Relaxed structures: Mg4NiCu

Films of Mg4NiCu with (101) faces were cut to different thicknesses. Each has the bulk's composition, and bare surfaces. The in-plane lattice was held at the bulk's, and all atoms relaxed.

Mg4NiCu (P4/mcc), relaxed in PBEsol:
{"group": "P4/mcc", "cell": {"a": 6.297, "c": 5.213}, "sites": [["Cu", "2c", 0.5, 0.5, 0.25], ["Mg", "8m", 0.1654, 0.3207, 0], ["Ni", "2a", 0, 0, 0.25]]}

Mg4NiCu (P4/mcc), relaxed in r2SCAN+rVV10:
{"group": "P4/mcc", "cell": {"a": 6.287, "c": 5.221}, "sites": [["Cu", "2c", 0.5, 0.5, 0.25], ["Mg", "8m", 0.1649, 0.3212, 0], ["Ni", "2a", 0, 0, 0.25]]}

The (101) surface of Mg4NiCu (P4/mcc), 4.0 Å film, relaxed in r2SCAN:
12
Lattice="6.3024 0 0 0 8.1951 0 0 0 15.6869" pbc="T T F"
Mg 5.068 3.486 6.472
Mg 1.908 7.404 6.507
Mg 1.968 4.027 6.936
Cu 3.18 1.634 7.009
Mg 5.189 8.035 6.981
Ni 0.054 5.746 7.114
Ni 6.248 3.983 8.573
Mg 1.113 1.694 8.706
Cu 3.123 8.095 8.678
Mg 4.335 5.702 8.751
Mg 4.395 2.325 9.18
Mg 1.234 6.243 9.215

The (101) surface of Mg4NiCu (P4/mcc), 4.0 Å film, relaxed in PBEsol:
12
Lattice="6.2968 0 0 0 8.1749 0 0 0 15.6869" pbc="T T F"
Mg 5.045 3.493 6.471
Mg 1.889 7.401 6.5
Mg 1.948 4.011 6.915
Cu 3.168 1.633 7.01
Mg 5.171 8.016 6.957
Ni 0.043 5.735 7.112
Ni 6.254 3.969 8.575
Mg 1.126 1.688 8.73
Cu 3.129 8.072 8.677
Mg 4.349 5.694 8.772
Mg 4.408 2.304 9.186
Mg 1.252 6.211 9.216

The (101) surface of Mg4NiCu (P4/mcc), 4.0 Å film, relaxed in r2SCAN+rVV10:
12
Lattice="6.2867 0 0 0 8.1727 0 0 0 15.6869" pbc="T T F"
Mg 5.056 3.475 6.468
Mg 1.906 7.383 6.501
Mg 1.962 4.015 6.929
Cu 3.17 1.631 7.013
Mg 5.178 8.017 6.974
Ni 0.053 5.732 7.116
Ni 6.234 3.971 8.571
Mg 1.109 1.685 8.712
Cu 3.117 8.071 8.674
Mg 4.325 5.687 8.758
Mg 4.381 2.32 9.186
Mg 1.23 6.228 9.219

The (101) surface of Mg4NiCu (P4/mcc), 6.0 Å film, relaxed in r2SCAN:
18
Lattice="6.3024 0 0 0 8.1951 0 0 0 17.6944" pbc="T T F"
Mg 5.22 3.342 6.561
Mg 2.013 7.304 6.557
Mg 5.21 7.979 6.873
Cu 3.241 1.544 6.994
Mg 2.022 3.989 7.004
Ni 0.088 5.649 7.104
Mg 0.984 1.552 8.421
Mg 4.221 5.635 8.468
Ni 0.036 4.032 8.847
Cu 3.191 8.129 8.847
Mg 4.221 2.428 9.226
Mg 0.984 6.511 9.273
Ni 0.088 2.414 10.59
Mg 2.022 4.075 10.691
Cu 3.241 6.52 10.701
Mg 5.21 0.085 10.821
Mg 2.013 0.76 11.137
Mg 5.22 4.722 11.133

The (101) surface of Mg4NiCu (P4/mcc), 6.0 Å film, relaxed in PBEsol:
18
Lattice="6.2968 0 0 0 8.1749 0 0 0 17.6944" pbc="T T F"
Mg 2.007 7.295 6.549
Mg 5.211 3.345 6.558
Mg 5.204 7.961 6.86
Cu 3.237 1.543 7
Mg 2.018 3.981 7.002
Ni 0.089 5.642 7.106
Mg 0.987 1.55 8.422
Mg 4.226 5.627 8.466
Ni 0.035 4.022 8.847
Cu 3.19 8.109 8.847
Mg 4.226 2.417 9.228
Mg 0.987 6.494 9.273
Ni 0.089 2.402 10.588
Mg 2.018 4.063 10.693
Cu 3.237 6.501 10.695
Mg 5.204 0.082 10.834
Mg 2.007 0.749 11.145
Mg 5.211 4.699 11.137

The (101) surface of Mg4NiCu (P4/mcc), 6.0 Å film, relaxed in r2SCAN+rVV10:
18
Lattice="6.2867 0 0 0 8.1727 0 0 0 17.6944" pbc="T T F"
Mg 5.208 3.331 6.557
Mg 2.011 7.281 6.554
Mg 5.197 7.956 6.869
Cu 3.232 1.538 6.999
Mg 2.018 3.976 6.999
Ni 0.088 5.633 7.109
Mg 0.979 1.544 8.421
Mg 4.207 5.617 8.469
Ni 0.037 4.021 8.847
Cu 3.185 8.107 8.847
Mg 4.207 2.424 9.225
Mg 0.979 6.497 9.273
Ni 0.088 2.408 10.586
Mg 2.018 4.066 10.695
Cu 3.232 6.503 10.696
Mg 5.197 0.086 10.826
Mg 2.011 0.76 11.14
Mg 5.208 4.711 11.137

The (101) surface of Mg4NiCu (P4/mcc), 8.0 Å film, relaxed in r2SCAN:
24
Lattice="6.3024 0 0 0 8.1951 0 0 0 19.7019" pbc="T T F"
Mg 5.125 3.397 6.531
Mg 1.91 7.401 6.505
Mg 5.172 8.016 6.91
Cu 3.198 1.6 7.048
Mg 1.966 4.012 6.953
Ni 0.034 5.682 7.071
Mg 4.184 5.672 8.522
Mg 0.962 1.637 8.57
Ni 6.298 4.07 8.755
Cu 3.152 8.142 8.823
Mg 1.078 6.476 9.2
Mg 4.328 2.44 9.259
Mg 1.974 3.958 10.443
Mg 5.225 8.117 10.502
Ni 0.005 2.328 10.947
Cu 3.151 6.452 10.879
Mg 5.34 4.761 11.132
Mg 2.119 0.727 11.179
Ni 6.268 0.716 12.631
Mg 4.336 2.386 12.749
Cu 3.105 4.798 12.654
Mg 1.13 6.577 12.792
Mg 1.177 3.002 13.171
Mg 4.393 7.192 13.197

The (101) surface of Mg4NiCu (P4/mcc), 8.0 Å film, relaxed in PBEsol:
24
Lattice="6.2968 0 0 0 8.1749 0 0 0 19.7019" pbc="T T F"
Mg 5.115 3.384 6.537
Mg 1.898 7.379 6.507
Mg 5.152 7.985 6.895
Mg 1.952 3.992 6.955
Cu 3.185 1.588 7.056
Ni 0.026 5.663 7.081
Mg 4.182 5.652 8.525
Mg 0.96 1.625 8.568
Ni 6.289 4.05 8.773
Cu 3.144 8.112 8.832
Mg 1.074 6.454 9.204
Mg 4.317 2.427 9.261
Mg 1.98 3.955 10.441
Mg 5.222 8.103 10.498
Ni 0.008 2.333 10.929
Cu 3.153 6.445 10.869
Mg 5.337 4.758 11.134
Mg 2.115 0.731 11.177
Ni 6.271 0.719 12.621
Cu 3.112 4.794 12.646
Mg 4.345 2.39 12.747
Mg 1.144 6.572 12.807
Mg 1.182 2.998 13.165
Mg 4.399 7.178 13.195

The (101) surface of Mg4NiCu (P4/mcc), 8.0 Å film, relaxed in r2SCAN+rVV10:
24
Lattice="6.2867 0 0 0 8.1727 0 0 0 19.7019" pbc="T T F"
Mg 5.115 3.383 6.529
Mg 1.909 7.378 6.503
Mg 5.16 7.994 6.908
Mg 1.963 3.999 6.951
Cu 3.189 1.594 7.057
Ni 0.034 5.665 7.077
Mg 4.17 5.653 8.523
Mg 0.958 1.628 8.571
Ni 6.282 4.058 8.759
Cu 3.144 8.118 8.828
Mg 1.074 6.461 9.201
Mg 4.315 2.434 9.261
Mg 1.971 3.947 10.441
Mg 5.213 8.092 10.501
Ni 0.004 2.323 10.943
Cu 3.142 6.435 10.874
Mg 5.329 4.752 11.131
Mg 2.117 0.728 11.179
Ni 6.253 0.716 12.625
Cu 3.098 4.786 12.645
Mg 4.324 2.382 12.751
Mg 1.127 6.559 12.794
Mg 1.172 2.998 13.173
Mg 4.378 7.175 13.199
